Computed properties of Sr2Pt5Mg5 (Amm2)

Sr2Pt5Mg5 was built from Sr2Pt5Cd5 (Amm2; itself made from SrAg5 by substitution) by replacing Cd by Mg.

Method
PBEsol: plane-wave DFT, gave the structure
PET-OMAD-S: machine-learned potential, relaxed for itself

Computing times, on virtual CPUs of a shared Intel Xeon (Granite Rapids) server
Method | k-points | One run
PBEsol | 4×7×7 | 1.9 min on 1 CPU
PET-OMAD-S | n/a | under 1 s on 1 CPU
One run is the wall time to compute the 12-atom cell from scratch, at fixed geometry with those k-points, plus any analysis of its bands, orbitals and charges, which differs between methods.

The density of states is a broadened average over interpolated bands, and can be 20% or more from the value at the Fermi level itself.

Structure
The crystal is orthorhombic, Amm2 (No. 38), with a = 9.187 Å, b = 5.719 Å, c = 9.106 Å. Its sites are Sr 4c (0.217, 0, 0.999); Mg 4e (1/2, 0.260, 0.226), 4c (0.242, 0, 0.343), 2a (0, 0, 0.526); Pt 4c (0.254, 0, 0.661), 2b (1/2, 0, 0.468), 4d (0, 0.252, 0.273).

Stability
At 0 K, PET-OMAD-S finds a vibration that is very soft or unstable.

Properties
Formation energy (eV/atom): PBEsol gives −0.629, PET-OMAD-S gives −0.627
Volume per atom (Å³): PBEsol gives 19.94, PET-OMAD-S gives 19.91
Bulk modulus (GPa): PET-OMAD-S gives 77
Density of states within 0.4 eV of E_F (states/eV per atom): PBEsol gives 0.39

It has no band gap in PBEsol, and the states at the Fermi level are mainly Pt d and Pt p.